Mg2TiRh4In (P4/mmm)

The starting structure is a calculated one from the Open Quantum Materials Database.

Method
We optimised the atoms and lattice with plane-wave r2SCAN in our DFT code, keeping the symmetry. For comparison we relaxed it with PBEsol (our DFT code) and the machine-learned potential PET-OMat-S.

Computing times, on virtual CPUs of a shared AMD EPYC server
Method | k-points | One run
r2SCAN (our DFT code) | 8×8×6 | 66 s on 1 CPU
PBEsol (our DFT code) | 8×8×6 | 39 s on 1 CPU
SCAN+rVV10 (VASP) | 8×8×6 | not given
LAK (VASP) | 8×8×6 | not given
HSE06 (our DFT code) | 7×7×5 | 59 s on 4 CPUs
PET-OMat-S | n/a | under 1 s on 1 CPU
One run is the wall time to compute the 8-atom cell from scratch, at fixed geometry with those k-points, plus any analysis of its bands, orbitals and charges, which differs between methods.

The resistivity is only the part that phonons cause in a perfect, ordered crystal, by the Boltzmann equation with harmonic phonons and no thermal expansion. In tests, half of 74 compounds measured 1.1 to 2 times r2SCAN's value, or 1.2 to 2.1 times PBEsol's, in part from their defects. A quarter measured more, carbides often several times as much, and a few about a third less than was computed. The mean over directions is the inverse of the mean conductivity, and is near a polycrystal's value.

Properties
Property | r2SCAN | PBEsol | PET-OMat-S
Formation energy (eV/atom) | −0.730 | −0.647 | −0.648
Volume per atom (Å³) | 15.01 | 14.82 | 15.43
Resistivity from phonons at 300 K (mean over directions), in μΩ cm | 6.65 | 7.01 | n/a
Bulk modulus (GPa) | n/a | 167 | 146

It has no band gap in r2SCAN. It has none in HSE06 either.

Stability
At 0 K, r2SCAN finds no imaginary vibration in a supercell of 144 atoms.

Structure
The crystal is tetragonal (P4/mmm). Its primitive cell in JSON:
{"lattice_angstrom": [[4.3685, 0.0, 0.0], [0.0, 4.3685, 0.0], [0.0, 0.0, 6.2939]], "species": ["Mg", "Mg", "Ti", "Rh", "Rh", "Rh", "Rh", "In"], "fractional": [[0.0, 0.0, 0.0], [0.5, 0.5, 0.5], [0.0, 0.0, 0.5], [0.0, 0.5, 0.2609], [0.0, 0.5, 0.7391], [0.5, 0.0, 0.2609], [0.5, 0.0, 0.7391], [0.5, 0.5, 0.0]]}